Monoclinic Pb2RuBiO6 from first principles

The starting structure is a calculated one from the Alexandria database (agm004967342).

Method
The geometry is from HSE06 (our DFT code, 420 eV cutoff) under symmetry constraints. Values from r2SCAN (our DFT code) follow a separate relaxation.

Computing times, on virtual CPUs of a shared Intel Xeon server
Method | k-points | One run
HSE06 (our DFT code) | 5×4×3 | 2.3 min on 8 CPUs
r2SCAN (our DFT code) | 7×5×4 | 80 s on 8 CPUs
r2SCAN+rVV10 (our DFT code) | 7×5×4 | 76 s on 4 CPUs
PBEsol+DMFT (w2dynamics) | 6×6×4 | not given
One run is the wall time to compute the 20-atom cell from scratch, at fixed geometry with those k-points, plus any analysis of its bands, orbitals and charges, which differs between methods. Semilocal runs correct the energies, forces and stresses of HSE06 (our DFT code) for a coarse k-mesh, and a single run's time leaves them out. DMFT's k-points and times are for primitive cells, which can have fewer atoms, and one run covers its bands and all the iterations of its loop.

Spin-orbit coupling is left out of the properties listed below, though the crystal holds Bi and Pb. Bulk Pb2RuBiO6 was computed with parallel spins. At its relaxed geometry under PBEsol, one antiparallel start ends about 95 meV per magnetic atom lower, so the moment, gap and stability given are not the ground state's. That test may not hold for HSE06, which finds much larger moments.

Structure
data_Pb2RuBiO6
_symmetry_space_group_name_H-M 'P21/c'
_symmetry_Int_Tables_number 14
_cell_length_a 5.637
_cell_length_b 6.16
_cell_length_c 10.088
_cell_angle_alpha 90
_cell_angle_beta 123.97
_cell_angle_gamma 90
loop_
_atom_site_label
_atom_site_fract_x
_atom_site_fract_y
_atom_site_fract_z
O1 0.8096 0.3265 0.0184
O2 0.2554 0.2515 0.4477
O3 0.6535 0.4546 0.2264
Ru1 0.5 0 0.5
Pb1 0.2224 0.5468 0.2272
Bi1 0 0 0

Properties
Band gap (eV): HSE06 gives 1.21, r2SCAN gives 0.32
Formation energy (eV/atom): HSE06 gives −0.970, r2SCAN gives −1.175
Spin moment per atom (μB): HSE06 gives 0.30, r2SCAN gives 0.30
Volume per atom (Å³): HSE06 gives 14.53, r2SCAN gives 14.53

Local-orbital LDA in the program SIESTA disagrees on the band gap, giving 0.00 eV. vdW-DF2 typically makes a semiconductor's gap 1.0 eV too narrow. VdW-DF2 in the program VASP disagrees on the band gap, giving 0.00 eV. Dynamical mean-field theory (PBEsol+DMFT in w2dynamics; U = 4.8 eV and J = 0.62 eV on Ru d; a static U of 8 eV on O p) describes the paramagnet at 600 K. Such results depend on U and J, and a gap is typically 0.6 eV off. The paramagnet is an insulator, whose states are 43% Ru d just below the gap and 72% just above. It has a gap of about 1.0 eV and unscreened d moments of up to 2.3 μB.

Stability
At 0 K, PBEsol in our DFT code finds no imaginary vibration at the zone centre, though the machine-learned potential SevenNet-l3i5 finds a vibration that is very soft or unstable.